Relaxed structures: LiNi2Ge

One point defect at a time was put into LiNi2Ge: Ge vacancy; Ni-on-Ge antisite. The perfect cell has 32 atoms. Its lattice was held, and the atoms relaxed.

A neutral Ge vacancy in LiNi2Ge (Fm-3m), 32-atom cell, relaxed in r2SCAN:
{"group": "Fm-3m", "cell": {"a": 11.234}, "sites": [["Ge", "4a", 0, 0, 0], ["Ge", "24d", 0, 0.25, 0.25], ["Li", "8c", 0.25, 0.25, 0.25], ["Li", "24e", 0, 0, 0.2515], ["Ni", "32f", 0.1241, 0.1241, 0.3759], ["Ni", "32f", 0.1244, 0.1244, 0.1244]]}

A neutral Ge vacancy in LiNi2Ge (Fm-3m), 32-atom cell, relaxed in PBEsol:
{"group": "Fm-3m", "cell": {"a": 11.198}, "sites": [["Ge", "4a", 0, 0, 0], ["Ge", "24d", 0, 0.25, 0.25], ["Li", "8c", 0.25, 0.25, 0.25], ["Li", "24e", 0, 0, 0.2509], ["Ni", "32f", 0.1233, 0.1233, 0.3767], ["Ni", "32f", 0.1245, 0.1245, 0.1245]]}

A neutral Ni-on-Ge antisite in LiNi2Ge (Fm-3m), 32-atom cell, relaxed in r2SCAN:
{"group": "Fm-3m", "cell": {"a": 11.234}, "sites": [["Ge", "4a", 0, 0, 0], ["Ge", "24d", 0, 0.25, 0.25], ["Li", "8c", 0.25, 0.25, 0.25], ["Li", "24e", 0, 0, 0.2531], ["Ni", "4b", 0, 0, 0.5], ["Ni", "32f", 0.1245, 0.1245, 0.1245], ["Ni", "32f", 0.1247, 0.1247, 0.3753]]}

A neutral Ni-on-Ge antisite in LiNi2Ge (Fm-3m), 32-atom cell, relaxed in PBEsol:
{"group": "Fm-3m", "cell": {"a": 11.198}, "sites": [["Ge", "4a", 0, 0, 0], ["Ge", "24d", 0, 0.25, 0.25], ["Li", "8c", 0.25, 0.25, 0.25], ["Li", "24e", 0, 0, 0.2531], ["Ni", "4b", 0, 0, 0.5], ["Ni", "32f", 0.1245, 0.1245, 0.1245], ["Ni", "32f", 0.1246, 0.1246, 0.3754]]}
